Relaxed structures: W2MoSi6

In W2MoSi6, one Mo atom in 4 was replaced by V, Mn or Re. All runs used one cell of 36 atoms, in which the atoms and the lattice relaxed.

Mn substituting for Mo in W2MoSi6 (C222), 1 in 4, spin-polarized, relaxed in r2SCAN (VASP):
{"group": "F222", "cell": {"a": 9.127, "b": 13.156, "c": 15.886}, "sites": [["Mn", "4c", 0.25, 0.25, 0.25], ["Mo", "4d", 0.25, 0.25, 0.75], ["Mo", "8f", 0, 0.2486, 0.5], ["Si", "8h", 0.25, 0.25, 0.0833], ["Si", "8h", 0.25, 0.25, 0.5814], ["Si", "16k", 0.003, 0.2489, 0.3302], ["Si", "16k", 0.122, 0.083, 0.7097], ["Si", "16k", 0.1263, 0.0837, 0.0411], ["Si", "16k", 0.1275, 0.0866, 0.2092], ["Si", "16k", 0.1287, 0.0836, 0.5408], ["W", "16k", 0.1234, 0.0839, 0.8746], ["W", "16k", 0.127, 0.0827, 0.3752]]}

Mn substituting for Mo in W2MoSi6 (C222), 1 in 4, spin-polarized, relaxed in PBEsol (GPAW):
{"group": "F222", "cell": {"a": 9.118, "b": 13.152, "c": 15.877}, "sites": [["Mn", "4c", 0.25, 0.25, 0.25], ["Mo", "4d", 0.25, 0.25, 0.75], ["Mo", "8f", 0, 0.2485, 0.5], ["Si", "8h", 0.25, 0.25, 0.0833], ["Si", "8h", 0.25, 0.25, 0.5816], ["Si", "16k", 0.0029, 0.2489, 0.3304], ["Si", "16k", 0.1224, 0.083, 0.7097], ["Si", "16k", 0.126, 0.0838, 0.0411], ["Si", "16k", 0.1277, 0.0868, 0.2093], ["Si", "16k", 0.1283, 0.0837, 0.5409], ["W", "16k", 0.1232, 0.0839, 0.8746], ["W", "16k", 0.127, 0.0828, 0.3751]]}

Re substituting for Mo in W2MoSi6 (C222), 1 in 4, relaxed in r2SCAN (VASP):
{"group": "F222", "cell": {"a": 9.137, "b": 13.221, "c": 15.889}, "sites": [["Mo", "4d", 0.25, 0.25, 0.75], ["Mo", "8f", 0, 0.2486, 0.5], ["Re", "4c", 0.25, 0.25, 0.25], ["Si", "8h", 0.25, 0.25, 0.081], ["Si", "8h", 0.25, 0.25, 0.5814], ["Si", "16k", 0.0003, 0.2493, 0.6682], ["Si", "16k", 0.1225, 0.0839, 0.7093], ["Si", "16k", 0.1237, 0.0834, 0.209], ["Si", "16k", 0.1262, 0.0839, 0.0411], ["Si", "16k", 0.1279, 0.0835, 0.5409], ["W", "16k", 0.1236, 0.0838, 0.8749], ["W", "16k", 0.1262, 0.083, 0.3746]]}

Re substituting for Mo in W2MoSi6 (C222), 1 in 4, relaxed in PBEsol (GPAW):
{"group": "F222", "cell": {"a": 9.133, "b": 13.215, "c": 15.894}, "sites": [["Mo", "4d", 0.25, 0.25, 0.75], ["Mo", "8f", 0, 0.2487, 0.5], ["Re", "4c", 0.25, 0.25, 0.25], ["Si", "8h", 0.25, 0.25, 0.0811], ["Si", "8h", 0.25, 0.25, 0.5815], ["Si", "16k", 0.0004, 0.2494, 0.668], ["Si", "16k", 0.1229, 0.0839, 0.7093], ["Si", "16k", 0.1238, 0.0834, 0.209], ["Si", "16k", 0.126, 0.0839, 0.041], ["Si", "16k", 0.1276, 0.0836, 0.5409], ["W", "16k", 0.1237, 0.0839, 0.8749], ["W", "16k", 0.1263, 0.083, 0.3746]]}
